Computed properties of Mg5CuO6 (P2/m)

This crystal was modelled from Mg5ZnO6 (P2/m; itself made from MgO by substitution) by replacing Zn by Cu.

Method
We optimised the atoms and lattice with plane-wave PBE in VASP, keeping the symmetry. For comparison we relaxed it with the machine-learned potential MACE-MPA-0.

Computing times, on virtual CPUs of a shared server
Method | k-points | One run
PBE (VASP) | 7×11×5 | 5.7 min on 2 CPUs
MACE-MPA-0 | n/a | under 1 s on 1 CPU
One run is the wall time to compute the 12-atom cell from scratch, at fixed geometry with those k-points, plus any analysis of its bands, orbitals and charges, which differs between methods.

A machine-learned potential finds that this structure, once disturbed, distorts and gains at least 8 meV per atom. The density of states is a broadened average over interpolated bands, and can be 20% or more from the value at the Fermi level itself. PBE often misses the gap of magnetic compounds like this one. Bulk Mg5CuO6 was computed with parallel spins. At its relaxed geometry under PBE, one antiparallel start ends within 15 meV per magnetic atom, so the true order is left open.

Structure
The crystal is monoclinic (P2/m). Its primitive cell in JSON:
{"lattice_angstrom": [[-5.1714, 0.0, -0.0692], [0.0, -3.0338, 0.0], [0.0978, 0.0, 7.3757]], "species": ["O", "O", "O", "O", "O", "O", "Mg", "Mg", "Mg", "Mg", "Mg", "Cu"], "fractional": [[0.0, 0.0, 0.5], [0.5, 0.5, 0.5], [0.3159, 0.0, 0.1768], [0.1769, 0.5, 0.8359], [0.8231, 0.5, 0.1641], [0.6841, 0.0, 0.8232], [0.3421, 0.0, 0.6694], [0.8354, 0.5, 0.6635], [0.6579, 0.0, 0.3306], [0.1646, 0.5, 0.3365], [0.0, 0.0, 0.0], [0.5, 0.5, 0.0]]}

Stability
At 0 K, MACE-MPA-0 finds it unstable against strain.

Properties
Property | PBE | MACE-MPA-0
Formation energy (eV/atom) | −2.322 | −2.422
Spin moment per atom (μB) | 0.08 | n/a
Volume per atom (Å³) | 9.64 | 9.72
Density of states within 0.4 eV of E_F (states/eV per atom) | 0.20 | n/a

It has no band gap in PBE, and the states at the Fermi level are mainly Cu d and O p.